Relaxed structures: SrHfO3

The amount of Pt in SrHfO3 was varied, by putting it in place of one Hf atom in cells of 40 and 20 atoms. In each cell the atoms and the lattice relaxed.

SrHfO3 (I4/mcm), relaxed in optPBE-vdW (VASP):
{"group": "I4/mcm", "cell": {"a": 5.782, "c": 8.343}, "sites": [["Hf", "4c", 0, 0, 0], ["O", "4a", 0, 0, 0.25], ["O", "8h", 0.1973, 0.3027, 0.5], ["Sr", "4b", 0, 0.5, 0.25]]}

Pt substituting for Hf in SrHfO3 (I4/mcm), 12.5% Pt, relaxed in HSE06 (our DFT code):
{"group": "I4/m", "cell": {"a": 8.091, "c": 16.484}, "sites": [["Hf", "2b", 0, 0, 0.5], ["Hf", "4c", 0, 0.5, 0], ["Hf", "4d", 0, 0.5, 0.25], ["Hf", "4e", 0, 0, 0.2499], ["O", "4e", 0, 0, 0.1222], ["O", "4e", 0, 0, 0.3742], ["O", "8g", 0, 0.5, 0.1248], ["O", "8h", 0.0454, 0.7543, 0], ["O", "8h", 0.0487, 0.7496, 0.5], ["O", "16i", 0.0559, 0.2499, 0.249], ["Pt", "2a", 0, 0, 0], ["Sr", "16i", 0.2453, 0.2467, 0.1237]]}

Pt substituting for Hf in SrHfO3 (I4/mcm), 12.5% Pt, relaxed in PBEsol (our DFT code):
{"group": "I4/m", "cell": {"a": 8.051, "c": 16.449}, "sites": [["Hf", "2b", 0, 0, 0.5], ["Hf", "4c", 0, 0.5, 0], ["Hf", "4d", 0, 0.5, 0.25], ["Hf", "4e", 0, 0, 0.2496], ["O", "4e", 0, 0, 0.1226], ["O", "4e", 0, 0, 0.3741], ["O", "8g", 0, 0.5, 0.1249], ["O", "8h", 0.0487, 0.7535, 0], ["O", "8h", 0.0518, 0.7498, 0.5], ["O", "16i", 0.0591, 0.25, 0.2494], ["Pt", "2a", 0, 0, 0], ["Sr", "16i", 0.2459, 0.2476, 0.1239]]}

Pt substituting for Hf in SrHfO3 (I4/mcm), 12.5% Pt, relaxed in r2SCAN (our DFT code):
{"group": "I4/m", "cell": {"a": 8.091, "c": 16.502}, "sites": [["Hf", "2b", 0, 0, 0.5], ["Hf", "4c", 0, 0.5, 0], ["Hf", "4d", 0, 0.5, 0.25], ["Hf", "4e", 0, 0, 0.25], ["O", "4e", 0, 0, 0.1227], ["O", "4e", 0, 0, 0.3743], ["O", "8g", 0, 0.5, 0.1248], ["O", "8h", 0.0461, 0.7533, 0], ["O", "8h", 0.0486, 0.7497, 0.5], ["O", "16i", 0.0558, 0.2499, 0.2494], ["Pt", "2a", 0, 0, 0], ["Sr", "16i", 0.2456, 0.2471, 0.1238]]}

Pt substituting for Hf in SrHfO3 (I4/mcm), 12.5% Pt, relaxed in optPBE-vdW (VASP):
{"group": "I4/m", "cell": {"a": 8.15, "c": 16.617}, "sites": [["Hf", "2b", 0, 0, 0.5], ["Hf", "4c", 0, 0.5, 0], ["Hf", "4d", 0, 0.5, 0.25], ["Hf", "4e", 0, 0, 0.2503], ["O", "4e", 0, 0, 0.1235], ["O", "4e", 0, 0, 0.3744], ["O", "8g", 0, 0.5, 0.1249], ["O", "8h", 0.0479, 0.7521, 0], ["O", "8h", 0.0483, 0.7497, 0.5], ["O", "16i", 0.0542, 0.25, 0.2497], ["Pt", "2a", 0, 0, 0], ["Sr", "16i", 0.2459, 0.2475, 0.124]]}

Pt substituting for Hf in SrHfO3 (I4/mcm), 12.5% Pt, relaxed in r2SCAN+SOC (our DFT code):
{"group": "I4/m", "cell": {"a": 8.089, "c": 16.498}, "sites": [["Hf", "2b", 0, 0, 0.5], ["Hf", "4c", 0, 0.5, 0], ["Hf", "4d", 0, 0.5, 0.25], ["Hf", "4e", 0, 0, 0.25], ["O", "4e", 0, 0, 0.1228], ["O", "4e", 0, 0, 0.3743], ["O", "8g", 0, 0.5, 0.1249], ["O", "8h", 0.0461, 0.7532, 0], ["O", "8h", 0.0486, 0.7497, 0.5], ["O", "16i", 0.0557, 0.2499, 0.2494], ["Pt", "2a", 0, 0, 0], ["Sr", "16i", 0.2458, 0.2472, 0.1238]]}

Pt substituting for Hf in SrHfO3 (I4/mcm), 25% Pt, relaxed in HSE06 (our DFT code) (doubtful):
{"group": "P4/m", "cell": {"a": 5.691, "c": 8.192}, "sites": [["Hf", "1b", 0, 0, 0.5], ["Hf", "1c", 0.5, 0.5, 0], ["Hf", "1d", 0.5, 0.5, 0.5], ["O", "2g", 0, 0, 0.2457], ["O", "2h", 0.5, 0.5, 0.2494], ["O", "4j", 0.2091, 0.2832, 0], ["O", "4k", 0.1913, 0.6918, 0.5], ["Pt", "1a", 0, 0, 0], ["Sr", "4i", 0, 0.5, 0.2445]]}

Pt substituting for Hf in SrHfO3 (I4/mcm), 25% Pt, relaxed in PBEsol (our DFT code):
{"group": "P4/m", "cell": {"a": 5.667, "c": 8.177}, "sites": [["Hf", "1b", 0, 0, 0.5], ["Hf", "1c", 0.5, 0.5, 0], ["Hf", "1d", 0.5, 0.5, 0.5], ["O", "2g", 0, 0, 0.2464], ["O", "2h", 0.5, 0.5, 0.2498], ["O", "4j", 0.2062, 0.2872, 0], ["O", "4k", 0.1884, 0.6888, 0.5], ["Pt", "1a", 0, 0, 0], ["Sr", "4i", 0, 0.5, 0.2453]]}

Pt substituting for Hf in SrHfO3 (I4/mcm), 25% Pt, relaxed in r2SCAN (our DFT code):
{"group": "P4/m", "cell": {"a": 5.695, "c": 8.206}, "sites": [["Hf", "1b", 0, 0, 0.5], ["Hf", "1c", 0.5, 0.5, 0], ["Hf", "1d", 0.5, 0.5, 0.5], ["O", "2g", 0, 0, 0.2466], ["O", "2h", 0.5, 0.5, 0.2496], ["O", "4j", 0.2088, 0.2851, 0], ["O", "4k", 0.1916, 0.692, 0.5], ["Pt", "1a", 0, 0, 0], ["Sr", "4i", 0, 0.5, 0.2449]]}

Pt substituting for Hf in SrHfO3 (I4/mcm), 25% Pt, relaxed in optPBE-vdW (VASP):
{"group": "P4/m", "cell": {"a": 5.741, "c": 8.272}, "sites": [["Hf", "1b", 0, 0, 0.5], ["Hf", "1c", 0.5, 0.5, 0], ["Hf", "1d", 0.5, 0.5, 0.5], ["O", "2g", 0, 0, 0.2478], ["O", "2h", 0.5, 0.5, 0.2497], ["O", "4j", 0.2059, 0.2904, 0], ["O", "4k", 0.1938, 0.6941, 0.5], ["Pt", "1a", 0, 0, 0], ["Sr", "4i", 0, 0.5, 0.2461]]}

Pt substituting for Hf in SrHfO3 (I4/mcm), 25% Pt, relaxed in r2SCAN+SOC (our DFT code):
{"group": "P4/m", "cell": {"a": 5.695, "c": 8.204}, "sites": [["Hf", "1b", 0, 0, 0.5], ["Hf", "1c", 0.5, 0.5, 0], ["Hf", "1d", 0.5, 0.5, 0.5], ["O", "2g", 0, 0, 0.2467], ["O", "2h", 0.5, 0.5, 0.2496], ["O", "4j", 0.2088, 0.2854, 0], ["O", "4k", 0.1919, 0.6922, 0.5], ["Pt", "1a", 0, 0, 0], ["Sr", "4i", 0, 0.5, 0.2451]]}
